Relaxed structures: TaS2

The crystal structure of TaS2 was changed from P-6m2 to trigonal prismatic (2H), octahedral (1T) or pyrite. The composition was held, and the atoms and the lattice relaxed within each structure's symmetry.

TaS2 (P-6m2), relaxed in rev-vdW-DF2 (Quantum ESPRESSO):
{"group": "P-6m2", "cell": {"a": 3.322, "c": 24.266}, "sites": [["S", "2g", 0, 0, 0.4354], ["S", "2h", "1/3", "2/3", 0.0646], ["S", "2i", "2/3", "1/3", 0.1838], ["S", "2i", "2/3", "1/3", 0.3129], ["Ta", "1a", 0, 0, 0], ["Ta", "1d", "1/3", "2/3", 0.5], ["Ta", "2g", 0, 0, 0.2482]]}

TaS2 (P-3m1), relaxed in r2SCAN+D3(BJ) (VASP):
{"group": "P-3m1", "cell": {"a": 3.364, "c": 5.923}, "sites": [["S", "2d", "1/3", "2/3", 0.2563], ["Ta", "1a", 0, 0, 0]]}

TaS2 (P-3m1), relaxed in rev-vdW-DF2 (Quantum ESPRESSO):
{"group": "P-3m1", "cell": {"a": 3.353, "c": 5.912}, "sites": [["S", "2d", "1/3", "2/3", 0.2609], ["Ta", "1a", 0, 0, 0]]}

TaS2 (Pa-3), unstable to distortion according to a learned potential, relaxed in r2SCAN+D3(BJ) (VASP):
{"group": "Pa-3", "cell": {"a": 6.036}, "sites": [["S", "8c", 0.1467, 0.6467, 0.8533], ["Ta", "4a", 0, 0, 0]]}

TaS2 (Pa-3), unstable to distortion according to a learned potential, relaxed in rev-vdW-DF2 (Quantum ESPRESSO):
{"group": "Pa-3", "cell": {"a": 6.056}, "sites": [["S", "8c", 0.1455, 0.6455, 0.8545], ["Ta", "4a", 0, 0, 0]]}
